Ga2AlSbN2As2 (P3m1)

Ga2AlSbN2As2 was derived from GaAlNAs (P3m1; itself made from GaN by substitution) by making a 1 + 1 superlattice of Al and In (0001) planes (on the ordered crystal's own axes), then replacing In by Sb.

Quantum ESPRESSO relaxed the cell in PBE, with SPMS 1.0 norm-conserving PBE pseudopotentials, cutoffs of 80 Ry for the orbitals and 320 Ry for the density, and Gaussian smearing of 0.1 eV. A copy was also relaxed with the machine-learned potential MACE-MPA-0.

Computing times, on virtual CPUs of a shared server
Method | k-points | One run
PBE (Quantum ESPRESSO) | 11×11×3 | 3 min on 8 CPUs
r2SCAN+rVV10 (VASP) | 11×11×3 | not given
MACE-MPA-0 | n/a | under 1 s on 1 CPU
One run is the wall time to compute the 8-atom cell from scratch, at fixed geometry with those k-points, plus any analysis of its bands, orbitals and charges, which differs between methods.

The cell's proportions changed by 29% as it relaxed. A machine-learned potential finds that this structure, once disturbed, distorts and gains at least 43 meV per atom. The density of states is a broadened average over interpolated bands, and can be 20% or more from the value at the Fermi level itself.

Property | Method and value
Formation energy (eV/atom) | PBE gives −0.047, MACE-MPA-0 gives −0.126
Volume per atom (Å³) | PBE gives 17.83, MACE-MPA-0 gives 17.82
Bulk modulus (GPa) | MACE-MPA-0 gives 61
Density of states at E_F (states/eV per atom) | PBE gives 0.20

It has no band gap in PBE, and the states at the Fermi level are mainly As p and Sb p.

At 0 K, MACE-MPA-0 finds it unstable, with imaginary vibration in a supercell of 32 atoms (down to 149i cm⁻¹).

The crystal is trigonal, P3m1 (No. 156), with a = 3.333 Å, c = 14.820 Å. Its sites are N 1c (2/3, 1/3, 0.2250), 1c (2/3, 1/3, 0.6543); Sb 1c (2/3, 1/3, 0.0713); Al 1c (2/3, 1/3, 0.5293); Ga 1a (0, 0, 0.2620), 1a (0, 0, 0.7033); As 1a (0, 0, 0.4347), 1a (0, 0, 0.8702).